Relaxed structures: Mg2IrAl3

One point defect at a time was put into Mg2IrAl3: Mg-on-Al antisite; Ir vacancy; H interstitial. The perfect cell has 24 atoms. Its lattice was held, and the atoms relaxed.

A neutral Mg-on-Al antisite in Mg2IrAl3 (R-3m), 24-atom cell, relaxed in r2SCAN:
{"group": "C2/m", "cell": {"a": 10.308, "b": 10.501, "c": 7.358, "beta": 91.51}, "sites": [["Al", "2a", 0, 0, 0], ["Al", "4f", 0.25, 0.25, 0.5], ["Al", "8j", 0.1261, 0.1253, 0.7497], ["Al", "8j", 0.1285, 0.3753, 0.7475], ["Ir", "4h", 0, 0.2487, 0.5], ["Ir", "4i", 0.2422, 0, 0.0056], ["Mg", "2b", 0, 0.5, 0], ["Mg", "4i", 0.1194, 0, 0.3726], ["Mg", "4i", 0.121, 0.5, 0.3744], ["Mg", "8j", 0.1296, 0.2483, 0.1302]]}

A neutral Mg-on-Al antisite in Mg2IrAl3 (R-3m), 24-atom cell, relaxed in PBEsol:
{"group": "C2/m", "cell": {"a": 10.294, "b": 10.508, "c": 7.355, "beta": 91.68}, "sites": [["Al", "2a", 0, 0, 0], ["Al", "4f", 0.25, 0.25, 0.5], ["Al", "8j", 0.1264, 0.1253, 0.7497], ["Al", "8j", 0.1281, 0.3753, 0.7476], ["Ir", "4h", 0, 0.2484, 0.5], ["Ir", "4i", 0.242, 0, 0.0061], ["Mg", "2b", 0, 0.5, 0], ["Mg", "4i", 0.1193, 0, 0.3724], ["Mg", "4i", 0.1208, 0.5, 0.3741], ["Mg", "8j", 0.1296, 0.2483, 0.1302]]}

A neutral Ir vacancy in Mg2IrAl3 (R-3m), 24-atom cell, relaxed in r2SCAN:
{"group": "R-3m", "cell": {"a": 10.501, "c": 12.505}, "sites": [["Al", "18g", 0, 0.2556, 0.5], ["Al", "18h", 0.0825, 0.1649, 0.1638], ["Ir", "9e", 0, 0.5, 0], ["Mg", "6c", 0, 0, 0.3719], ["Mg", "18h", 0.0072, 0.5036, 0.3723]]}

A neutral Ir vacancy in Mg2IrAl3 (R-3m), 24-atom cell, relaxed in PBEsol:
{"group": "R-3m", "cell": {"a": 10.508, "c": 12.475}, "sites": [["Al", "18g", 0, 0.2555, 0.5], ["Al", "18h", 0.0824, 0.1648, 0.163], ["Ir", "9e", 0, 0.5, 0], ["Mg", "6c", 0, 0, 0.3715], ["Mg", "18h", 0.007, 0.5035, 0.3722]]}

A neutral H interstitial in Mg2IrAl3 (R-3m), 24-atom cell, relaxed in r2SCAN:
25
Lattice="0 -6.0627 -4.1685 -5.2505 3.0314 -4.1685 5.2505 3.0314 -4.1685" pbc="T T T"
Al 0.017 -1.503 -10.431
Al -1.293 0.766 -10.431
Mg -2.63 -1.518 -8.813
Mg 2.626 -1.503 -8.809
Mg 0.011 3.026 -8.809
Ir 0.011 -3.011 -8.353
Ir -2.603 1.515 -8.353
Mg -0.027 -0.015 -7.919
Al -1.299 -2.274 -6.263
Al -2.619 0.012 -6.263
Al 2.606 -0.003 -6.259
Al 1.3 2.258 -6.259
Al -3.92 -2.263 -6.243
Al 1.345 -2.336 -6.243
H 0.811 0.468 -6.188
Al -1.351 2.333 -6.243
Al 3.92 2.263 -6.229
Mg -0.052 -0.03 -4.573
Ir -2.575 -1.487 -4.177
Ir 5.245 3.028 -4.171
Mg 0.01 -3.031 -3.702
Mg -2.62 1.524 -3.702
Mg 2.628 1.517 -3.694
Al 1.297 -0.766 -2.096
Al -0.015 1.506 -2.096

A neutral H interstitial in Mg2IrAl3 (R-3m), 24-atom cell, relaxed in PBEsol:
25
Lattice="0 -6.0667 -4.1582 -5.254 3.0334 -4.1582 5.254 3.0334 -4.1582" pbc="T T T"
Al 0.016 -1.505 -10.407
Al -1.295 0.766 -10.407
Mg -2.635 -1.521 -8.791
Mg 2.627 -1.503 -8.786
Mg 0.012 3.026 -8.786
Ir 0.01 -3.011 -8.33
Ir -2.603 1.514 -8.33
Mg -0.038 -0.022 -7.906
Al -3.923 -2.265 -6.226
Al -1.3 -2.275 -6.247
Al 1.344 -2.33 -6.228
Al -2.62 0.012 -6.247
Al 2.615 -0.002 -6.245
H 0.8 0.462 -6.181
Al -1.346 2.328 -6.228
Al 1.306 2.265 -6.245
Al 3.925 2.266 -6.209
Mg -0.055 -0.032 -4.554
Ir -2.571 -1.484 -4.167
Mg 0.01 -3.033 -3.693
Mg -2.622 1.525 -3.693
Mg 2.625 1.516 -3.689
Al 1.301 -0.766 -2.089
Al -0.013 1.51 -2.089
Ir -0.001 -0.001 -0.002
